Relaxed structures: Mg2La2Sb2O

In Mg2La2Sb2O, a fraction x of the Sb atoms was replaced by Bi. Every composition used one cell of 14 atoms with 4 of these sites, and the atoms and the lattice relaxed.

Mg4La4BiSb3O2 (Amm2), relaxed in PBEsol:
{"group": "Amm2", "cell": {"a": 6.351, "b": 6.351, "c": 16.035}, "sites": [["Bi", "2a", 0, 0, 0.6302], ["La", "2a", 0, 0, 0.1638], ["La", "2a", 0, 0, 0.8389], ["La", "2b", 0.5, 0, 0.3365], ["La", "2b", 0.5, 0, 0.6639], ["Mg", "8f", 0.2522, 0.2492, 0.9992], ["O", "2a", 0, 0, 0.9998], ["O", "2b", 0.5, 0, 0.4998], ["Sb", "2a", 0, 0, 0.3706], ["Sb", "2b", 0.5, 0, 0.1296], ["Sb", "2b", 0.5, 0, 0.8701]]}

Mg4La4BiSb3O2 (Amm2), relaxed in HSE06:
{"group": "Amm2", "cell": {"a": 6.363, "b": 6.363, "c": 16.243}, "sites": [["Bi", "2a", 0, 0, 0.3714], ["La", "2a", 0, 0, 0.1629], ["La", "2a", 0, 0, 0.8342], ["La", "2b", 0.5, 0, 0.3341], ["La", "2b", 0.5, 0, 0.6652], ["Mg", "8f", 0.2522, 0.2493, 0.0008], ["O", "2a", 0, 0, 0.0005], ["O", "2b", 0.5, 0, 0.5003], ["Sb", "2a", 0, 0, 0.6281], ["Sb", "2b", 0.5, 0, 0.1284], ["Sb", "2b", 0.5, 0, 0.8717]]}

Mg2La2BiSbO (Cmcm), relaxed in PBEsol:
{"group": "Cmcm", "cell": {"a": 6.381, "b": 16.073, "c": 6.382}, "sites": [["Bi", "4c", 0, 0.1193, 0.25], ["La", "4c", 0, 0.0888, 0.75], ["La", "4c", 0, 0.4137, 0.75], ["Mg", "8d", 0.25, 0.25, 0], ["O", "4c", 0, 0.25, 0.75], ["Sb", "4c", 0, 0.3795, 0.25]]}

Mg2La2BiSbO (Cmcm), relaxed in HSE06:
{"group": "Cmcm", "cell": {"a": 6.388, "b": 16.29, "c": 6.388}, "sites": [["Bi", "4c", 0, 0.121, 0.25], ["La", "4c", 0, 0.0865, 0.75], ["La", "4c", 0, 0.4159, 0.75], ["Mg", "8d", 0.25, 0.25, 0], ["O", "4c", 0, 0.2497, 0.75], ["Sb", "4c", 0, 0.3782, 0.25]]}

Mg4La4Bi3SbO2 (Amm2), relaxed in PBEsol:
{"group": "Amm2", "cell": {"a": 6.412, "b": 6.412, "c": 16.112}, "sites": [["Bi", "2a", 0, 0, 0.3692], ["Bi", "2b", 0.5, 0, 0.1308], ["Bi", "2b", 0.5, 0, 0.8697], ["La", "2a", 0, 0, 0.1611], ["La", "2a", 0, 0, 0.8359], ["La", "2b", 0.5, 0, 0.3389], ["La", "2b", 0.5, 0, 0.6609], ["Mg", "8f", 0.2476, 0.2494, 0.5008], ["O", "2a", 0, 0, 0.0003], ["O", "2b", 0.5, 0, 0.5001], ["Sb", "2a", 0, 0, 0.6298]]}

Mg4La4Bi3SbO2 (Amm2), relaxed in HSE06:
{"group": "Amm2", "cell": {"a": 6.413, "b": 6.413, "c": 16.339}, "sites": [["Bi", "2a", 0, 0, 0.3709], ["Bi", "2b", 0.5, 0, 0.1289], ["Bi", "2b", 0.5, 0, 0.8713], ["La", "2a", 0, 0, 0.1636], ["La", "2a", 0, 0, 0.8332], ["La", "2b", 0.5, 0, 0.3361], ["La", "2b", 0.5, 0, 0.6633], ["Mg", "8f", 0.2477, 0.2494, 0.5009], ["O", "2a", 0, 0, 0.0006], ["O", "2b", 0.5, 0, 0.5002], ["Sb", "2a", 0, 0, 0.6283]]}

Mg2La2Bi2O (I4/mmm), relaxed in r2SCAN:
{"group": "I4/mmm", "cell": {"a": 4.574, "c": 16.406}, "sites": [["Bi", "4e", 0, 0, 0.3712], ["La", "4e", 0, 0, 0.1632], ["Mg", "4c", 0, 0.5, 0], ["O", "2a", 0, 0, 0]]}

Mg2La2Bi2O (I4/mmm), relaxed in PBEsol:
{"group": "I4/mmm", "cell": {"a": 4.557, "c": 16.146}, "sites": [["Bi", "4e", 0, 0, 0.3691], ["La", "4e", 0, 0, 0.161], ["Mg", "4c", 0, 0.5, 0], ["O", "2a", 0, 0, 0]]}

Mg2La2Bi2O (I4/mmm), relaxed in HSE06:
{"group": "I4/mmm", "cell": {"a": 4.554, "c": 16.381}, "sites": [["Bi", "4e", 0, 0, 0.371], ["La", "4e", 0, 0, 0.1639], ["Mg", "4c", 0, 0.5, 0], ["O", "2a", 0, 0, 0]]}
